Relaxed structures: In5N3As2

In In5N3As2, every In atom was replaced by Al or Ga. Each began in the structure of In5N3As2, and the atoms and the lattice relaxed within its symmetry.

Al5N3As2 (R3m), unstable to distortion according to a learned potential, relaxed in r2SCAN (VASP):
{"group": "R3m", "cell": {"a": 3.159, "c": 51.321}, "sites": [["Al", "3a", 0, 0, 0.2306], ["Al", "3a", 0, 0, 0.3769], ["Al", "3a", 0, 0, 0.6124], ["Al", "3a", 0, 0, 0.7959], ["Al", "3a", 0, 0, 0.9946], ["As", "3a", 0, 0, 0.4248], ["As", "3a", 0, 0, 0.867], ["N", "3a", 0, 0, 0.0314], ["N", "3a", 0, 0, 0.2674], ["N", "3a", 0, 0, 0.6492]]}

Al5N3As2 (R3m), unstable to distortion according to a learned potential, relaxed in PBEsol (VASP) (doubtful: this method may have relaxed the cell to another structure than the given one):
{"group": "R3m", "cell": {"a": 3.112, "c": 50.51}, "sites": [["Al", "3a", 0, 0, 0.2284], ["Al", "3a", 0, 0, 0.378], ["Al", "3a", 0, 0, 0.6113], ["Al", "3a", 0, 0, 0.803], ["Al", "3a", 0, 0, 0.9945], ["As", "3a", 0, 0, 0.4275], ["As", "3a", 0, 0, 0.8606], ["N", "3a", 0, 0, 0.0321], ["N", "3a", 0, 0, 0.2658], ["N", "3a", 0, 0, 0.6488]]}

Ga5N3As2 (R3m), relaxed in r2SCAN (VASP):
{"group": "R3m", "cell": {"a": 3.505, "c": 43.765}, "sites": [["As", "3a", 0, 0, 0.1445], ["As", "3a", 0, 0, 0.5577], ["Ga", "3a", 0, 0, 0.0042], ["Ga", "3a", 0, 0, 0.199], ["Ga", "3a", 0, 0, 0.3948], ["Ga", "3a", 0, 0, 0.6138], ["Ga", "3a", 0, 0, 0.7853], ["N", "3a", 0, 0, 0.3503], ["N", "3a", 0, 0, 0.741], ["N", "3a", 0, 0, 0.9595]]}
